Relaxed structures: MoFe2Pt3

Biaxial strain was applied to MoFe2Pt3 in the (001) plane. Positive strain is tensile. The atoms and the rest of the lattice relaxed, so that the only stress is the imposed one.

MoFe2Pt3 (P4/mmm), -0.8% biaxial strain in the (001) plane, spin-polarized, relaxed in PBEsol (VASP):
{"group": "P4/mmm", "cell": {"a": 2.68, "c": 11.527}, "sites": [["Fe", "2g", 0, 0, 0.3392], ["Mo", "1a", 0, 0, 0], ["Pt", "1d", 0.5, 0.5, 0.5], ["Pt", "2h", 0.5, 0.5, 0.1741]]}

MoFe2Pt3 (P4/mmm), -1.6% biaxial strain in the (001) plane, spin-polarized, relaxed in PBEsol (VASP):
{"group": "P4/mmm", "cell": {"a": 2.658, "c": 11.612}, "sites": [["Fe", "2g", 0, 0, 0.3391], ["Mo", "1a", 0, 0, 0], ["Pt", "1d", 0.5, 0.5, 0.5], ["Pt", "2h", 0.5, 0.5, 0.1741]]}

MoFe2Pt3 (P4/mmm), -2.4% biaxial strain in the (001) plane, spin-polarized, relaxed in PBEsol (VASP):
{"group": "P4/mmm", "cell": {"a": 2.637, "c": 11.695}, "sites": [["Fe", "2g", 0, 0, 0.339], ["Mo", "1a", 0, 0, 0], ["Pt", "1d", 0.5, 0.5, 0.5], ["Pt", "2h", 0.5, 0.5, 0.1743]]}

MoFe2Pt3 (P4/mmm), -2.4% biaxial strain in the (001) plane, other dimensions held, spin-polarized, relaxed in PBEsol (VASP):
{"group": "P4/mmm", "cell": {"a": 2.637, "c": 11.437}, "sites": [["Fe", "2g", 0, 0, 0.3394], ["Mo", "1a", 0, 0, 0], ["Pt", "1d", 0.5, 0.5, 0.5], ["Pt", "2h", 0.5, 0.5, 0.1753]]}
